NdCoGa4 (Cmcm)

The starting structure is that of HoNiGa4 (Cmcm), with Ho replaced by Nd, and Ni replaced by Co.

VASP relaxed the atoms and the lattice in PBE, with PBE PAW potentials (Co, Ga_d, Nd_3), a 520 eV cutoff, Gaussian smearing of 0.1 eV and 7×7×4 k-points along the computed cell's own vectors. The spins are collinear and spin–orbit coupling is left out, so no moment has an orbital part. An atom's moment is the part within a sphere round it, so the atoms' moments needn't add up to the cell's.

Computing times, on virtual CPUs of a shared Intel Xeon server
Method | k-points | Work | Runs | Total CPU time
PBE (VASP) | 7×7×4 | 1 cell of 12 atoms, relaxed | 5 | 9.8 h
A total includes any relaxation, mostly from another method's geometry, and further runs for band edges, spin states, other properties or references, whose cells and meshes can differ.

The 4f electrons of Nd are frozen in the core, as in Nd³⁺, so no computed moment includes theirs. By Hund's rules the free ion has 3.27 μB, from spin and orbit together, and a crystal's field can lower that. The PBE formation energy is against the pure elements, each relaxed by the same method, and has no fitted corrections. In a test on known compounds, such values lay typically 0.05 eV per atom from measured enthalpies, and over 0.18 in one case of ten. It doesn't show whether the crystal is stable against other compounds.

The crystal is orthorhombic, Cmcm (No. 63), with a = 4.173 Å, b = 15.919 Å, c = 6.496 Å. These and the sites are of the conventional cell, and the computed one has 12 atoms.

Element | Site | Position | Spin moment in PBE, without the 4f electrons of Nd (μB)
Co | 4c | 0, 0.2228, 3/4 | 0.00
Ga | 8f | 0, 0.3090, 0.0519 | 0.00
Ga | 4c | 0, 0.0764, 3/4 | 0.00
Ga | 4b | 0, 1/2, 0 | 0.00
Nd | 4c | 0, 0.1153, 1/4 | 0.00

Property | Method and value
Net spin moment of the 12-atom cell, without the 4f electrons of Nd | PBE gives 0.00 μB
Formation energy | PBE gives −0.503 eV/atom
Volume | PBE gives 17.98 Å³ per atom

In PBE the state given has no atom with a moment of 0.1 μB or more, and no gap or one of under 0.1 eV. Its spins started with sizes of 2.5 μB on Co. The crystal was first relaxed from a start with parallel spins, and two other patterns of signs were then tried at that geometry. Both ended with much the same moments as the first. An order that wasn't tried may lie lower. The relaxation kept the symmetry of the atoms and their starting spins. Any distortions of under 0.02 Å were then averaged out.